InBO3 (Pmmn)

InBO3 was built from LaBO3 (P21/m) by replacing La by In.

How was it computed?
PBE: plane-wave DFT (VASP), gave the structure
MACE-MPA-0: machine-learned potential, relaxed for itself

Computing times, on virtual CPUs of a shared server
Method | k-points | One run
PBE (VASP) | 6×5×4 | 93 s on 1 CPU
MACE-MPA-0 | n/a | under 1 s on 1 CPU
One run is the wall time to compute the 10-atom cell from scratch, at fixed geometry with those k-points, plus any analysis of its bands, orbitals and charges, which differs between methods.

An atom moved by 1.0 Å as the cell relaxed, so its bonds may not be those that it was built with. The cell's proportions changed by 45% as it relaxed. A machine-learned potential finds that this structure, once disturbed, distorts and gains at least 39 meV per atom.

Where are the atoms?
Orthorhombic, Pmmn (No. 59, origin choice 1), with a = 3.545 Å, b = 5.211 Å, c = 6.228 Å
B 2b (1/2, 0, 0.300)
O 4e (0, 0.276, 0.836), 2b (0, 1/2, 0.492)
In 2b (0, 1/2, 0.164)

In has 7 O at 2.04 to 2.35 Å; B has 3 O at 1.30 to 1.44 Å.

What does the calculation predict?
Property | PBE | MACE-MPA-0
Band gap (eV) | 1.78 | n/a
Formation energy (eV/atom) | −1.892 | −2.056
Volume per atom (Å³) | 11.51 | 11.57
Highest TO phonon at Γ (cm⁻¹) | 1499 | 1482

In PBE the gap is nearly direct; the valence edge is mainly O p; the conduction edge is mainly In s and O s.

What has been measured?
A sample of this composition has been made, with a cell that fits R-3c (Santamaría-Pérez et al., 2014).

What is known of its stability?
At 0 K, PBE finds no imaginary vibration at the zone centre, though MACE-MPA-0 finds it unstable against strain.